Crystal record: In4GaP2As3 (R3m)

The starting structure is that of InAs (F-43m), with 2/5 of the As replaced by P and 1/5 of the In replaced by Ga in one ordered arrangement.

How was it computed?
The geometry is from PBEsol (VASP, 450 eV cutoff) under symmetry constraints. Values from the machine-learned potential PET-OMat-S follow a separate relaxation.

Computing times, on virtual CPUs of a shared server
Method | k-points | One run
PBEsol (VASP) | 6×6×6 | 4.2 min on 1 CPU
PET-OMat-S | n/a | under 1 s on 1 CPU
One run is the wall time to compute the 10-atom cell from scratch, at fixed geometry with those k-points, plus any analysis of its bands, orbitals and charges, which differs between methods.

The formation energy's elemental references include orthorhombic P.

What does the calculation predict?
Property | PBEsol | PET-OMat-S
Formation energy (eV/atom) | −0.189 | −0.224
Volume per atom (Å³) | 26.02 | 27.23
Bulk modulus (GPa) | 61 | 53
Highest TO phonon at Γ (cm⁻¹) | 315 | 310

It has no band gap in PBEsol.

What is known of its stability?
At 0 K, PBEsol finds no imaginary vibration at the zone centre.

Where are the atoms?
The crystal is trigonal (R3m). Its primitive cell in POSCAR format:
In4GaP2As3
1.0
4.187 0 0
-2.0935 -3.6261 0
0 2.4174 -17.1367
P Ga As In
2 1 3 4
Direct
0.9975 0.995 0.9925
0.5982 0.1963 0.7945
0.2521 0.5042 0.7563
0.2044 0.4088 0.6132
0.8017 0.6033 0.405
0.3988 0.7976 0.1964
0.6479 0.2958 0.9436
0.8527 0.7055 0.5582
0.4498 0.8996 0.3495
0.0469 0.0938 0.1407

Ga has 1 As at 2.45 and 3 P at 2.50 Å.